Relaxed structures: BaPd2InAl

Films of BaPd2InAl with (100) faces were cut to different thicknesses. Each has the bulk's composition, and bare surfaces. Indices refer to the conventional cell of the ordered crystal (P4/nmm). The in-plane lattice was held at the bulk's, and all atoms relaxed.

BaPd2InAl (P4/nmm), relaxed in PBEsol:
{"group": "P4/nmm", "origin": 2, "cell": {"a": 4.566, "c": 10.608}, "sites": [["Al", "2c", 0.25, 0.25, 0.1059], ["Ba", "2c", 0.25, 0.25, 0.7627], ["In", "2b", 0.25, 0.75, 0.5], ["Pd", "2a", 0.25, 0.75, 0], ["Pd", "2c", 0.25, 0.25, 0.3494]]}

BaPd2InAl (P4/nmm), relaxed in r2SCAN+rVV10:
{"group": "P4/nmm", "origin": 2, "cell": {"a": 4.595, "c": 10.648}, "sites": [["Al", "2c", 0.25, 0.25, 0.1046], ["Ba", "2c", 0.25, 0.25, 0.7624], ["In", "2b", 0.25, 0.75, 0.5], ["Pd", "2a", 0.25, 0.75, 0], ["Pd", "2c", 0.25, 0.25, 0.3497]]}

The (100) surface of BaPd2InAl (P4/nmm), 4.6 Å film, relaxed in r2SCAN:
10
Lattice="4.6187 0 0 0 10.7067 0 0 0 15.2831" pbc="T T F"
Ba 0 7.216 5.638
In 2.309 3.587 6.368
Pd 2.309 0.852 7.401
Al 0 1.752 7.413
Pd 2.309 6.299 7.581
Pd 0 4.408 7.703
Al 2.309 8.955 7.87
Pd 0 9.854 7.882
In 0 7.12 8.915
Ba 2.309 3.491 9.645

The (100) surface of BaPd2InAl (P4/nmm), 4.6 Å film, relaxed in PBEsol:
10
Lattice="4.566 0 0 0 10.6083 0 0 0 15.2831" pbc="T T F"
Ba 0 7.202 5.68
In 2.283 3.564 6.37
Pd 2.283 0.838 7.402
Al 0 1.754 7.405
Pd 2.283 6.22 7.582
Pd 0 4.388 7.701
Al 2.283 8.854 7.879
Pd 0 9.771 7.881
In 0 7.044 8.913
Ba 2.283 3.406 9.603

The (100) surface of BaPd2InAl (P4/nmm), 4.6 Å film, relaxed in r2SCAN+rVV10:
10
Lattice="4.5949 0 0 0 10.6486 0 0 0 15.2831" pbc="T T F"
Ba 0 7.196 5.648
In 2.297 3.575 6.359
Pd 2.297 0.843 7.384
Al 0 1.749 7.39
Pd 2.297 6.256 7.585
Pd 0 4.393 7.698
Al 2.297 8.9 7.893
Pd 0 9.805 7.899
In 0 7.073 8.924
Ba 2.297 3.452 9.635

The (100) surface of BaPd2InAl (P4/nmm), 6.8 Å film, relaxed in r2SCAN:
15
Lattice="4.6187 0 0 0 10.7067 0 0 0 17.5662" pbc="T T F"
Ba 0 8.215 6.398
Al 0 1.167 6.489
In 2.309 5.249 6.499
Pd 0 3.699 6.589
Pd 2.309 0.154 6.787
Ba 2.309 2.544 8.783
In 0 5.368 8.783
Pd 2.309 6.958 8.783
Al 2.309 9.468 8.783
Pd 0 10.621 8.783
Pd 2.309 0.154 10.779
Pd 0 3.699 10.978
Al 0 1.167 11.077
In 2.309 5.249 11.067
Ba 0 8.215 11.168

The (100) surface of BaPd2InAl (P4/nmm), 6.8 Å film, relaxed in PBEsol:
15
Lattice="4.566 0 0 0 10.6083 0 0 0 17.5662" pbc="T T F"
Al 0 1.169 6.494
In 2.283 5.186 6.515
Ba 0 8.143 6.466
Pd 0 3.67 6.599
Pd 2.283 0.153 6.8
Ba 2.283 2.519 8.783
In 0 5.32 8.783
Pd 2.283 6.884 8.783
Al 2.283 9.369 8.783
Pd 0 10.533 8.783
Pd 2.283 0.153 10.767
Pd 0 3.67 10.967
Al 0 1.169 11.072
In 2.283 5.186 11.051
Ba 0 8.143 11.1

The (100) surface of BaPd2InAl (P4/nmm), 6.8 Å film, relaxed in r2SCAN+rVV10:
15
Lattice="4.5949 0 0 0 10.6486 0 0 0 17.5662" pbc="T T F"
Ba 0 8.167 6.395
Al 0 1.163 6.481
In 2.297 5.222 6.501
Pd 0 3.684 6.592
Pd 2.297 0.151 6.793
Ba 2.297 2.531 8.783
In 0 5.339 8.783
Pd 2.297 6.913 8.783
Al 2.297 9.408 8.783
Pd 0 10.569 8.783
Pd 2.297 0.151 10.773
Pd 0 3.684 10.974
Al 0 1.163 11.085
In 2.297 5.222 11.065
Ba 0 8.167 11.172

The (100) surface of BaPd2InAl (P4/nmm), 9.1 Å film, relaxed in r2SCAN:
20
Lattice="4.6187 0 0 0 10.7067 0 0 0 19.8493" pbc="T T F"
In 2.309 5.209 6.407
Ba 0 8.29 6.41
Al 0 1.248 6.519
Pd 0 3.748 6.599
Pd 2.309 0.266 6.811
Pd 2.309 6.971 8.645
In 0 5.386 8.795
Al 2.309 9.55 8.784
Pd 0 10.698 8.792
Ba 2.309 2.59 8.859
Ba 0 8.116 10.99
Pd 2.309 0.009 11.057
Al 0 1.157 11.066
In 2.309 5.32 11.054
Pd 0 3.735 11.204
Pd 0 10.44 13.038
Pd 2.309 6.958 13.25
Al 2.309 9.459 13.331
Ba 2.309 2.416 13.44
In 0 5.498 13.443

The (100) surface of BaPd2InAl (P4/nmm), 9.1 Å film, relaxed in PBEsol:
20
Lattice="4.566 0 0 0 10.6083 0 0 0 19.8493" pbc="T T F"
In 2.283 5.161 6.429
Al 0 1.237 6.531
Ba 0 8.205 6.48
Pd 0 3.715 6.618
Pd 2.283 0.236 6.838
Pd 2.283 6.895 8.657
Ba 2.283 2.565 8.849
In 0 5.323 8.813
Al 2.283 9.434 8.818
Pd 0 10.591 8.791
Al 0 1.175 11.031
In 2.283 5.285 11.036
Ba 0 8.043 11
Pd 2.283 0.018 11.058
Pd 0 3.713 11.193
Pd 0 10.372 13.011
Pd 2.283 6.894 13.232
Al 2.283 9.372 13.318
Ba 2.283 2.403 13.369
In 0 5.448 13.42

The (100) surface of BaPd2InAl (P4/nmm), 9.1 Å film, relaxed in r2SCAN+rVV10:
20
Lattice="4.5949 0 0 0 10.6486 0 0 0 19.8493" pbc="T T F"
In 2.297 5.188 6.415
Ba 0 8.238 6.411
Al 0 1.242 6.51
Pd 0 3.734 6.608
Pd 2.297 0.257 6.818
Pd 2.297 6.927 8.656
In 0 5.354 8.804
Al 2.297 9.489 8.79
Pd 0 10.642 8.794
Ba 2.297 2.577 8.856
In 2.297 5.295 11.045
Ba 0 8.072 10.993
Pd 2.297 0.006 11.055
Al 0 1.16 11.059
Pd 0 3.722 11.193
Pd 0 10.392 13.031
Pd 2.297 6.914 13.241
Al 2.297 9.407 13.339
Ba 2.297 2.41 13.439
In 0 5.46 13.434
